Trigonal Sc2Ni2SnTe from first principles

The starting structure is that of ScNiBi (F-43m), with Bi replaced by equal parts of Sn and Te in one ordered arrangement.

PBEsol: plane-wave DFT (VASP), gave the structure
G0W0@PBE: many-body GW (VASP), at the PBEsol geometry
PET-OMat-S: machine-learned potential, relaxed for itself

Computing times, on virtual CPUs of a shared server
Method | k-points | One run
PBEsol (VASP) | 7×7×7 | 98 s on 1 CPU
mBJ (VASP) | 7×7×7 | 8.6 min on 2 CPUs
G0W0@PBE (VASP) | 3×3×3 | 11 min on 6 CPUs
PET-OMat-S | n/a | under 1 s on 1 CPU
One run is the wall time to compute the 6-atom cell from scratch, at fixed geometry with those k-points, plus any analysis of its bands, orbitals and charges, which differs between methods.

The G0W0@PBE gap is rough, as its k-mesh is coarse. The properties listed below are for a state with no moment on Ni. Spin-orbit coupling is left out of the properties listed below, though the crystal holds Te.

data_Sc2Ni2SnTe
_symmetry_space_group_name_H-M 'R3m'
_symmetry_Int_Tables_number 160
_cell_length_a 4.281
_cell_length_b 4.281
_cell_length_c 20.964
_cell_angle_alpha 90
_cell_angle_beta 90
_cell_angle_gamma 120
loop_
_atom_site_label
_atom_site_fract_x
_atom_site_fract_y
_atom_site_fract_z
Sc1 0 0 0.7463
Sc2 0 0 0.2545
Ni1 0 0 0.3755
Ni2 0 0 0.8743
Sn1 0 0 0.0007
Te1 0 0 0.4988

Property | PBEsol | G0W0@PBE | PET-OMat-S
Band gap (eV) | 0.19 | 0.51 | n/a
Formation energy (eV/atom) | −0.855 | n/a | −0.798
Volume per atom (Å³) | 18.48 | n/a | 19.22
Bulk modulus (GPa) | 107 | n/a | 88
Shear modulus (GPa) | 66 | n/a | 59

At 0 K, PET-OMat-S finds no imaginary vibration in a supercell of 24 atoms.